Relaxed structures: CsMnSb

In CsMnSb, one Sb atom in 8 was replaced by Sn or Bi. All runs used one cell of 24 atoms, in which the atoms and the lattice relaxed.

Sn substituting for Sb in CsMnSb (P4/nmm), 1 in 8, spin-polarized, relaxed in PBEsol:
24
Lattice="0 9.0852 0 -9.0859 0 0 4.5429 4.5426 9.2391" pbc="T T T"
Mn -2.271 2.275 0
Mn -4.54 4.543 0
Mn -0.003 4.543 0
Mn -2.271 6.81 0
Sb -6.814 4.543 1.483
Sb -2.271 4.543 1.478
Sn -6.814 9.085 1.478
Sb -2.271 9.085 1.482
Cs -4.54 2.274 3.227
Cs -0.003 2.274 3.227
Cs -4.54 6.811 3.227
Cs -0.003 6.811 3.227
Cs -2.271 4.543 6.046
Cs 2.271 4.543 6.011
Cs -2.271 9.085 6.008
Cs 2.271 9.085 5.998
Sb -4.549 6.82 7.759
Sb 0.006 6.82 7.759
Sb -4.549 11.35 7.759
Sb 0.006 11.35 7.759
Mn 0.009 4.543 9.236
Mn 4.534 4.543 9.236
Mn -2.271 6.824 9.236
Mn -2.271 11.346 9.236

Bi substituting for Sb in CsMnSb (P4/nmm), 1 in 8, spin-polarized, relaxed in PBEsol:
24
Lattice="0 9.1873 0 -9.1852 0 0 4.5926 4.5936 9.0973" pbc="T T T"
Sb -2.296 4.594 1.428
Sb -6.889 4.594 1.476
Bi -6.889 9.187 1.537
Sb -2.296 9.187 1.476
Cs -4.564 2.325 3.182
Cs -0.028 2.325 3.182
Cs -4.564 6.862 3.182
Cs -0.028 6.862 3.182
Cs -2.296 4.594 5.945
Cs 2.296 4.594 5.918
Cs -2.296 9.187 5.918
Cs 2.296 9.187 5.926
Sb -4.594 6.891 7.628
Sb 0.001 6.891 7.628
Sb -4.594 11.483 7.628
Sb 0.001 11.483 7.628
Mn 0.034 4.594 9.083
Mn 4.558 4.594 9.083
Mn -2.296 6.925 9.083
Mn 2.296 6.878 9.09
Mn -4.58 9.187 9.089
Mn -0.012 9.187 9.089
Mn -2.296 11.45 9.083
Mn 2.296 11.497 9.09
